Relaxed structures: TiCu

In TiCu, every Cu atom was replaced by Ni or Au. Each began in the structure of TiCu, and the atoms and the lattice relaxed within its symmetry.

TiNi (P4/nmm), relaxed in PBEsol (our DFT code):
{"group": "P4/nmm", "origin": 2, "cell": {"a": 3.063, "c": 5.607}, "sites": [["Ni", "2c", 0.25, 0.25, 0.8736], ["Ti", "2c", 0.25, 0.25, 0.3394]]}

TiAu (P4/nmm), held on the lattice of TiCu, relaxed in PBEsol (our DFT code):
{"group": "P4/nmm", "origin": 2, "cell": {"a": 3.078, "c": 5.834}, "sites": [["Au", "2c", 0.25, 0.25, 0.8605], ["Ti", "2c", 0.25, 0.25, 0.3716]]}

TiAu (P4/nmm), held on the lattice of TiCu, relaxed in PBE (VASP):
{"group": "P4/nmm", "origin": 2, "cell": {"a": 3.123, "c": 5.926}, "sites": [["Au", "2c", 0.25, 0.25, 0.8603], ["Ti", "2c", 0.25, 0.25, 0.3714]]}

TiAu (P4/nmm), held on the lattice of TiCu, relaxed in r2SCAN (our DFT code):
{"group": "P4/nmm", "origin": 2, "cell": {"a": 3.101, "c": 5.866}, "sites": [["Au", "2c", 0.25, 0.25, 0.8607], ["Ti", "2c", 0.25, 0.25, 0.3705]]}
